Relaxed structures: Mn2CoGe

In Mn2CoGe, every Ge atom was replaced by Si or Pb. Each began in the structure of Mn2CoGe, and the atoms and the lattice relaxed within its symmetry.

Mn2CoGe (F-43m), spin-polarized, relaxed in rSCAN (VASP):
{"group": "F-43m", "cell": {"a": 5.942}, "sites": [["Co", "4b", 0, 0, 0.5], ["Ge", "4d", 0.25, 0.25, 0.75], ["Mn", "4a", 0, 0, 0], ["Mn", "4c", 0.25, 0.25, 0.25]]}

Mn2CoSi (F-43m), spin-polarized, relaxed in r2SCAN (VASP):
{"group": "F-43m", "cell": {"a": 5.816}, "sites": [["Co", "4b", 0, 0, 0.5], ["Mn", "4a", 0, 0, 0], ["Mn", "4c", 0.25, 0.25, 0.25], ["Si", "4d", 0.25, 0.25, 0.75]]}

Mn2CoSi (F-43m), spin-polarized, relaxed in rSCAN (VASP):
{"group": "F-43m", "cell": {"a": 5.804}, "sites": [["Co", "4b", 0, 0, 0.5], ["Mn", "4a", 0, 0, 0], ["Mn", "4c", 0.25, 0.25, 0.25], ["Si", "4d", 0.25, 0.25, 0.75]]}

Mn2CoPb (F-43m), spin-polarized, unstable to distortion according to a learned potential, relaxed in PBEsol (VASP):
{"group": "F-43m", "cell": {"a": 6.118}, "sites": [["Co", "4b", 0, 0, 0.5], ["Mn", "4a", 0, 0, 0], ["Mn", "4c", 0.25, 0.25, 0.25], ["Pb", "4d", 0.25, 0.25, 0.75]]}

Mn2CoPb (F-43m), spin-polarized, unstable to distortion according to a learned potential, relaxed in SOGGA (VASP):
{"group": "F-43m", "cell": {"a": 6.093}, "sites": [["Co", "4b", 0, 0, 0.5], ["Mn", "4a", 0, 0, 0], ["Mn", "4c", 0.25, 0.25, 0.25], ["Pb", "4d", 0.25, 0.25, 0.75]]}

Mn2CoPb (F-43m), spin-polarized, unstable to distortion according to a learned potential, relaxed in rSCAN (VASP):
{"group": "F-43m", "cell": {"a": 6.299}, "sites": [["Co", "4b", 0, 0, 0.5], ["Mn", "4a", 0, 0, 0], ["Mn", "4c", 0.25, 0.25, 0.25], ["Pb", "4d", 0.25, 0.25, 0.75]]}

Mn2CoPb (F-43m), spin-polarized, unstable to distortion according to a learned potential, relaxed in r2SCAN-L (VASP):
{"group": "F-43m", "cell": {"a": 6.32}, "sites": [["Co", "4b", 0, 0, 0.5], ["Mn", "4a", 0, 0, 0], ["Mn", "4c", 0.25, 0.25, 0.25], ["Pb", "4d", 0.25, 0.25, 0.75]]}

Mn2CoPb (F-43m), held on the lattice of Mn2CoGe, spin-polarized, relaxed in r2SCAN (VASP):
{"group": "F-43m", "cell": {"a": 5.954}, "sites": [["Co", "4b", 0, 0, 0.5], ["Mn", "4a", 0, 0, 0], ["Mn", "4c", 0.25, 0.25, 0.25], ["Pb", "4d", 0.25, 0.25, 0.75]]}

Mn2CoPb (F-43m), held on the lattice of Mn2CoGe, spin-polarized, relaxed in PBEsol (VASP):
{"group": "F-43m", "cell": {"a": 5.648}, "sites": [["Co", "4b", 0, 0, 0.5], ["Mn", "4a", 0, 0, 0], ["Mn", "4c", 0.25, 0.25, 0.25], ["Pb", "4d", 0.25, 0.25, 0.75]]}

Mn2CoPb (F-43m), held on the lattice of Mn2CoGe, spin-polarized, relaxed in rSCAN (VASP):
{"group": "F-43m", "cell": {"a": 5.942}, "sites": [["Co", "4b", 0, 0, 0.5], ["Mn", "4a", 0, 0, 0], ["Mn", "4c", 0.25, 0.25, 0.25], ["Pb", "4d", 0.25, 0.25, 0.75]]}
